Crystal record: In3BP4 (Pmm2)

In3BP4 was modelled from Ga3BP4 (Pmm2; itself made from GaP by substitution) by replacing Ga by In.

Our DFT code relaxed the cell in r2SCAN, with our DFT code's soft PAW datasets, plane waves to 500 eV, Gaussian smearing of 0.1 eV. That geometry also served for the hybrid HSE06 (VASP).

Computing times, on virtual CPUs of a shared AMD EPYC server
Method | k-points | One run
r2SCAN (our DFT code) | 10×5×7 | 2 min on 1 CPU
r2SCAN+SOC (our DFT code) | 10×5×7 | 5.9 min on 2 CPUs
HSE12s (our DFT code) | 6×3×4 | 2.3 min on 2 CPUs
HSE06 (VASP) | 6×3×4 | not given
One run is the wall time to compute the 8-atom cell from scratch, at fixed geometry with those k-points, plus any analysis of its bands, orbitals and charges, which differs between methods.

The formation energy's elemental references include orthorhombic P. For the thermal conductivity, force constants were fitted to randomly displaced supercells, with k-meshes of their own, for the phonons' Boltzmann equation with three-phonon, four-phonon and isotope scattering. The crystal is perfect, ordered and at its 0 K volume, and conduction and scattering by electrons are left out. With r2SCAN or PBEsol, half of about 90 measured crystals came within a fifth and nine in ten within a factor of 2, not counting the softest and most anharmonic, for which no value is given. A random alloy can conduct several times less than an ordered one, and tens of times less if its masses differ widely. A learned potential lacks long-range dipole forces, and is typically 10 to 25% from DFT.

The crystal is orthorhombic, Pmm2 (No. 25), with a = 3.888 Å, b = 7.880 Å, c = 5.649 Å. Its sites are B 1c (1/2, 0, 0.520); P 1b (0, 1/2, 0.216), 1a (0, 0, 0.329), 2h (1/2, 0.209, 0.717); In 2g (0, 0.222, 0.003), 1d (1/2, 1/2, 0.496).

Property | Method and value
Band gap (eV) | r2SCAN gives 0.65, HSE06 gives 1.10
Formation energy (eV/atom) | r2SCAN gives −0.184
Volume per atom (Å³) | r2SCAN gives 21.64
Mean lattice thermal conductivity at 300 K (W/(m K)) | r2SCAN gives 10.5

In r2SCAN the gap is indirect; the valence edge is mainly P p. With a new fit of force constants to other supercells, with denser k-meshes, and a denser mesh of phonons, r2SCAN gives a mean lattice thermal conductivity at 300 K of 9.6 W/(m K). PBEsol in our DFT code disagrees on the band gap, giving 0.32 eV. PBEsol+D3(BJ) in the program GPAW disagrees on the band gap, giving 0.36 eV. Local-orbital PBEsol in the program CP2K has no result, as it failed a test of convergence.

At 0 K, r2SCAN finds no imaginary vibration at the zone centre.